Zr4Nb2Al3C3 (C2/c)

The starting structure is a calculated one from the Open Quantum Materials Database.

Structure relaxed by r2SCAN in our DFT code. Also run on that structure: the hybrid HSE06 (our DFT code). Relaxed separately: PBEsol (our DFT code) and the machine-learned potential SevenNet-l3i5.

Computing times, on virtual CPUs of a shared AMD EPYC server
Method | k-points | One run
r2SCAN (our DFT code) | 7×7×7 | 2 min on 12 CPUs
r2SCAN (VASP) | 7×7×7 | not given
PBEsol (our DFT code) | 7×7×7 | 84 s on 4 CPUs
MS-B86bl (VASP) | 7×7×7 | not given
r2SCAN+D3(BJ)-ATM+SOC (our DFT code) | 7×7×7 | 2.2 min on 16 CPUs
HSE06 (our DFT code) | 7×7×7 | 2.6 min on 16 CPUs
HSE12 (our DFT code) | 7×7×7 | 2.4 min on 16 CPUs
SevenNet-l3i5 | n/a | under 1 s on 1 CPU
One run is the wall time to compute the 24-atom cell from scratch, at fixed geometry with those k-points, plus any analysis of its bands, orbitals and charges, which differs between methods.

The formation energy's elemental references include diamond-cubic C. HSE06 tends to make a metal's bands too wide and its moments too large, so a GGA is often nearer to measurement. The density of states is a broadened average over interpolated bands, and can be 20% or more from the value at the Fermi level itself.

data_Zr4Nb2Al3C3
_symmetry_space_group_name_H-M 'C2/c'
_symmetry_Int_Tables_number 15
_cell_length_a 9.756
_cell_length_b 5.637
_cell_length_c 14.563
_cell_angle_alpha 90
_cell_angle_beta 102.93
_cell_angle_gamma 90
loop_
_atom_site_label
_atom_site_fract_x
_atom_site_fract_y
_atom_site_fract_z
C1 0.25 0.25 0
C2 0.0818 0.7455 0.0001
Al1 0 0.1245 0.75
Al2 0.1462 0.437 0.249
Zr1 0.1144 0.0797 0.0928
Zr2 0.2172 0.0853 0.4072
Nb1 0.4417 0.085 0.0805

Property | Method and value
Formation energy (eV/atom) | r2SCAN gives −0.754, PBEsol gives −0.698, SevenNet-l3i5 gives −0.666
Bulk modulus (GPa) | PBEsol gives 150
Density of states within 0.4 eV of E_F (states/eV per atom) | r2SCAN gives 0.37, PBEsol gives 0.39, HSE06 gives 0.30
Shear modulus (GPa) | PBEsol gives 104

At 0 K, PBEsol finds no imaginary vibration at the zone centre, though SevenNet-l3i5 finds it unstable, with imaginary vibration at the zone centre (down to 35i cm⁻¹).